Relaxed structures: HfPt5Al

One point defect at a time was put into HfPt5Al: Hf-on-Al antisite; Pt-on-Hf antisite; Al interstitial. The perfect cell has 28 atoms. Its lattice was held, and the atoms relaxed.

HfPt5Al (P4/mmm), relaxed in PBEsol:
{"group": "P4/mmm", "cell": {"a": 3.976, "c": 7.046}, "sites": [["Al", "1d", 0.5, 0.5, 0.5], ["Hf", "1a", 0, 0, 0], ["Pt", "1c", 0.5, 0.5, 0], ["Pt", "4i", 0, 0.5, 0.2827]]}

A neutral Hf-on-Al antisite in HfPt5Al (P4/mmm), 28-atom cell, relaxed in r2SCAN:
{"group": "I4/mmm", "cell": {"a": 7.99, "c": 14.149}, "sites": [["Al", "2a", 0, 0, 0], ["Al", "4c", 0, 0.5, 0], ["Hf", "2b", 0, 0, 0.5], ["Hf", "8f", 0.25, 0.25, 0.25], ["Pt", "4d", 0, 0.5, 0.25], ["Pt", "4e", 0, 0, 0.251], ["Pt", "16n", 0, 0.2487, 0.1083], ["Pt", "16n", 0, 0.2575, 0.3882]]}

A neutral Hf-on-Al antisite in HfPt5Al (P4/mmm), 28-atom cell, relaxed in PBEsol:
{"group": "I4/mmm", "cell": {"a": 7.952, "c": 14.091}, "sites": [["Al", "2a", 0, 0, 0], ["Al", "4c", 0, 0.5, 0], ["Hf", "2b", 0, 0, 0.5], ["Hf", "8f", 0.25, 0.25, 0.25], ["Pt", "4d", 0, 0.5, 0.25], ["Pt", "4e", 0, 0, 0.2509], ["Pt", "16n", 0, 0.2488, 0.1088], ["Pt", "16n", 0, 0.2572, 0.3879]]}

A neutral Pt-on-Hf antisite in HfPt5Al (P4/mmm), 28-atom cell, relaxed in r2SCAN:
{"group": "I4/mmm", "cell": {"a": 7.99, "c": 14.149}, "sites": [["Al", "8f", 0.25, 0.25, 0.25], ["Hf", "2b", 0, 0, 0.5], ["Hf", "4c", 0, 0.5, 0], ["Pt", "2a", 0, 0, 0], ["Pt", "8h", 0.246, 0.246, 0.5], ["Pt", "16n", 0, 0.2446, 0.1399], ["Pt", "16n", 0, 0.2521, 0.3566]]}

A neutral Pt-on-Hf antisite in HfPt5Al (P4/mmm), 28-atom cell, relaxed in PBEsol:
{"group": "I4/mmm", "cell": {"a": 7.952, "c": 14.091}, "sites": [["Al", "8f", 0.25, 0.25, 0.25], ["Hf", "2b", 0, 0, 0.5], ["Hf", "4c", 0, 0.5, 0], ["Pt", "2a", 0, 0, 0], ["Pt", "8h", 0.2465, 0.2465, 0.5], ["Pt", "16n", 0, 0.2446, 0.1394], ["Pt", "16n", 0, 0.252, 0.3572]]}

A neutral Al interstitial in HfPt5Al (P4/mmm), 28-atom cell, relaxed in r2SCAN:
{"group": "I4/mmm", "cell": {"a": 7.99, "c": 14.149}, "sites": [["Al", "2a", 0, 0, 0], ["Al", "8h", 0.2438, 0.2438, 0.5], ["Hf", "4d", 0, 0.5, 0.25], ["Hf", "4e", 0, 0, 0.2518], ["Pt", "8f", 0.25, 0.25, 0.25], ["Pt", "16n", 0, 0.2505, 0.3899], ["Pt", "16n", 0, 0.2533, 0.1082]]}

A neutral Al interstitial in HfPt5Al (P4/mmm), 28-atom cell, relaxed in PBEsol:
{"group": "I4/mmm", "cell": {"a": 7.952, "c": 14.091}, "sites": [["Al", "2a", 0, 0, 0], ["Al", "8h", 0.2434, 0.2434, 0.5], ["Hf", "4d", 0, 0.5, 0.25], ["Hf", "4e", 0, 0, 0.2512], ["Pt", "8f", 0.25, 0.25, 0.25], ["Pt", "16n", 0, 0.2503, 0.3893], ["Pt", "16n", 0, 0.2537, 0.1086]]}
